Relaxed structures: Mo2S2SeTe

One point defect at a time was put into Mo2S2SeTe: Se vacancy (site 1 of 2); Se vacancy (site 2 of 2); Te vacancy (site 2 of 2). The perfect cell has 36 atoms. Its lattice was held, and the atoms relaxed.

A neutral Se vacancy (site 2 of 2) in Mo2S2SeTe (P3m1), 36-atom cell, spin-polarized, relaxed in r2SCAN+rVV10:
{"group": "P31m", "cell": {"a": 5.708, "c": 26.05}, "sites": [["Mo", "1a", 0, 0, 0.387], ["Mo", "1a", 0, 0, 0.876], ["Mo", "2b", "1/3", "2/3", 0.3867], ["Mo", "2b", "1/3", "2/3", 0.8761], ["Mo", "3c", 0, "2/3", 0.6169], ["Mo", "3c", 0, 0.6686, 0.12], ["S", "1a", 0, 0, 0.56], ["S", "2b", "1/3", "2/3", 0.56], ["S", "3c", 0, 0.6664, 0.4437], ["S", "3c", 0, 0.6666, 0.8179], ["S", "3c", 0, 0.6668, 0.9343], ["Se", "1a", 0, 0, 0.0577], ["Se", "2b", "1/3", "2/3", 0.0563], ["Se", "2b", "1/3", "2/3", 0.184], ["Te", "1a", 0, 0, 0.6905], ["Te", "2b", "1/3", "2/3", 0.6905], ["Te", "3c", 0, 0.6674, 0.3133]]}

A neutral Se vacancy (site 2 of 2) in Mo2S2SeTe (P3m1), 36-atom cell, spin-polarized, relaxed in rVV10:
{"group": "P31m", "cell": {"a": 5.794, "c": 26.082}, "sites": [["Mo", "1a", 0, 0, 0.3873], ["Mo", "1a", 0, 0, 0.8762], ["Mo", "2b", "1/3", "2/3", 0.387], ["Mo", "2b", "1/3", "2/3", 0.8762], ["Mo", "3c", 0, 0.6667, 0.6167], ["Mo", "3c", 0, 0.6683, 0.1199], ["S", "1a", 0, 0, 0.5593], ["S", "2b", "1/3", "2/3", 0.5593], ["S", "3c", 0, 0.6663, 0.4445], ["S", "3c", 0, 0.6666, 0.8174], ["S", "3c", 0, 0.6668, 0.9351], ["Se", "1a", 0, 0, 0.0566], ["Se", "2b", "1/3", "2/3", 0.0551], ["Se", "2b", "1/3", "2/3", 0.185], ["Te", "1a", 0, 0, 0.6915], ["Te", "2b", "1/3", "2/3", 0.6915], ["Te", "3c", 0, 0.6675, 0.3123]]}
